Relaxed structures: Cu2O

Biaxial strain was applied to Cu2O in the (111) plane. Positive strain is tensile. The atoms and the rest of the lattice relaxed, so that the only stress is the imposed one.

Cu2O (Pn-3m), relaxed in r2SCAN (VASP):
{"group": "Pn-3m", "origin": 2, "cell": {"a": 4.258}, "sites": [["Cu", "4c", 0, 0, 0.5], ["O", "2a", 0.25, 0.25, 0.25]]}

Cu2O (Pn-3m), relaxed in SCAN+rVV10 (VASP):
{"group": "Pn-3m", "origin": 2, "cell": {"a": 4.237}, "sites": [["Cu", "4c", 0, 0, 0.5], ["O", "2a", 0.25, 0.25, 0.25]]}

Cu2O (Pn-3m), -1.5% biaxial strain in the (111) plane, relaxed in r2SCAN (VASP):
{"group": "R-3m", "cell": {"a": 5.93, "c": 7.574}, "sites": [["Cu", "3b", 0, 0, 0.5], ["Cu", "9d", 0, 0.5, 0.5], ["O", "6c", 0, 0, 0.2563]]}

Cu2O (Pn-3m), -1.5% biaxial strain in the (111) plane, relaxed in PBEsol (VASP):
{"group": "R-3m", "cell": {"a": 5.895, "c": 7.536}, "sites": [["Cu", "3b", 0, 0, 0.5], ["Cu", "9d", 0, 0.5, 0.5], ["O", "6c", 0, 0, 0.2565]]}

Cu2O (Pn-3m), -1.5% biaxial strain in the (111) plane, relaxed in SCAN+rVV10 (VASP):
{"group": "R-3m", "cell": {"a": 5.903, "c": 7.559}, "sites": [["Cu", "3b", 0, 0, 0.5], ["Cu", "9d", 0, 0.5, 0.5], ["O", "6c", 0, 0, 0.2567]]}

Cu2O (Pn-3m), +1.5% biaxial strain in the (111) plane, relaxed in r2SCAN (VASP):
{"group": "R-3m", "cell": {"a": 6.11, "c": 7.175}, "sites": [["Cu", "3a", 0, 0, 0], ["Cu", "9e", 0, 0.5, 0], ["O", "6c", 0, 0, 0.2567]]}

Cu2O (Pn-3m), +1.5% biaxial strain in the (111) plane, relaxed in PBEsol (VASP):
{"group": "R-3m", "cell": {"a": 6.075, "c": 7.126}, "sites": [["Cu", "3a", 0, 0, 0], ["Cu", "9e", 0, 0.5, 0], ["O", "6c", 0, 0, 0.257]]}

Cu2O (Pn-3m), +1.5% biaxial strain in the (111) plane, relaxed in SCAN+rVV10 (VASP):
{"group": "R-3m", "cell": {"a": 6.083, "c": 7.14}, "sites": [["Cu", "3a", 0, 0, 0], ["Cu", "9e", 0, 0.5, 0], ["O", "6c", 0, 0, 0.2569]]}

Cu2O (Pn-3m), +3% biaxial strain in the (111) plane, relaxed in r2SCAN (VASP):
{"group": "R-3m", "cell": {"a": 6.201, "c": 6.987}, "sites": [["Cu", "3a", 0, 0, 0], ["Cu", "9e", 0, 0.5, 0], ["O", "6c", 0, 0, 0.2635]]}

Cu2O (Pn-3m), +3% biaxial strain in the (111) plane, relaxed in PBEsol (VASP):
{"group": "R-3m", "cell": {"a": 6.165, "c": 6.933}, "sites": [["Cu", "3a", 0, 0, 0], ["Cu", "9e", 0, 0.5, 0], ["O", "6c", 0, 0, 0.2642]]}

Cu2O (Pn-3m), +3% biaxial strain in the (111) plane, relaxed in SCAN+rVV10 (VASP):
{"group": "R-3m", "cell": {"a": 6.172, "c": 6.935}, "sites": [["Cu", "3a", 0, 0, 0], ["Cu", "9e", 0, 0.5, 0], ["O", "6c", 0, 0, 0.2642]]}

Cu2O (Pn-3m), +3% biaxial strain in the (111) plane, other dimensions held, relaxed in r2SCAN (VASP):
{"group": "R-3m", "cell": {"a": 6.201, "c": 7.373}, "sites": [["Cu", "3a", 0, 0, 0], ["Cu", "9e", 0, 0.5, 0], ["O", "6c", 0, 0, 0.2543]]}

Cu2O (Pn-3m), +3% biaxial strain in the (111) plane, other dimensions held, relaxed in PBEsol (VASP):
{"group": "R-3m", "cell": {"a": 6.165, "c": 7.33}, "sites": [["Cu", "3a", 0, 0, 0], ["Cu", "9e", 0, 0.5, 0], ["O", "6c", 0, 0, 0.2544]]}

Cu2O (Pn-3m), +3% biaxial strain in the (111) plane, other dimensions held, relaxed in SCAN+rVV10 (VASP):
{"group": "R-3m", "cell": {"a": 6.172, "c": 7.339}, "sites": [["Cu", "3a", 0, 0, 0], ["Cu", "9e", 0, 0.5, 0], ["O", "6c", 0, 0, 0.2543]]}
